Relaxed structures: In2AlAs2Sb

In In2AlAs2Sb, every As atom was replaced by N or P. Each began in the structure of In2AlAs2Sb, and the atoms and the lattice relaxed within its symmetry.

In2AlN2Sb (Imm2), relaxed in r2SCAN (VASP):
{"group": "Imm2", "cell": {"a": 3.385, "b": 3.973, "c": 16.924}, "sites": [["Al", "2a", 0, 0, 0.1197], ["In", "2a", 0, 0, 0.3795], ["In", "2a", 0, 0, 0.7405], ["N", "2b", 0, 0.5, 0.3193], ["N", "2b", 0, 0.5, 0.6729], ["Sb", "2b", 0, 0.5, 0.0181]]}

In2AlN2Sb (Imm2), relaxed in PBE (VASP):
{"group": "Imm2", "cell": {"a": 3.41, "b": 3.991, "c": 17.218}, "sites": [["Al", "2b", 0, 0.5, 0.12], ["In", "2b", 0, 0.5, 0.3797], ["In", "2b", 0, 0.5, 0.7406], ["N", "2a", 0, 0, 0.3191], ["N", "2a", 0, 0, 0.6725], ["Sb", "2a", 0, 0, 0.0181]]}

In2AlP2Sb (Imm2), relaxed in PBE (VASP):
{"group": "Imm2", "cell": {"a": 4.238, "b": 4.288, "c": 18.131}, "sites": [["Al", "2a", 0, 0, 0.0952], ["In", "2a", 0, 0, 0.4084], ["In", "2a", 0, 0, 0.7459], ["P", "2b", 0, 0.5, 0.3277], ["P", "2b", 0, 0.5, 0.664], ["Sb", "2b", 0, 0.5, 0.0088]]}

In2AlP2Sb (Imm2), held on the lattice of In2AlAs2Sb, relaxed in r2SCAN (VASP):
{"group": "Imm2", "cell": {"a": 4.312, "b": 4.343, "c": 18.365}, "sites": [["Al", "2b", 0, 0.5, 0.0948], ["In", "2b", 0, 0.5, 0.4087], ["In", "2b", 0, 0.5, 0.7463], ["P", "2a", 0, 0, 0.3277], ["P", "2a", 0, 0, 0.6643], ["Sb", "2a", 0, 0, 0.0082]]}

In2AlP2Sb (Imm2), held on the lattice of In2AlAs2Sb, relaxed in PBE (VASP):
{"group": "Imm2", "cell": {"a": 4.36, "b": 4.395, "c": 18.58}, "sites": [["Al", "2b", 0, 0.5, 0.0949], ["In", "2b", 0, 0.5, 0.4086], ["In", "2b", 0, 0.5, 0.7461], ["P", "2a", 0, 0, 0.3277], ["P", "2a", 0, 0, 0.6641], ["Sb", "2a", 0, 0, 0.0086]]}
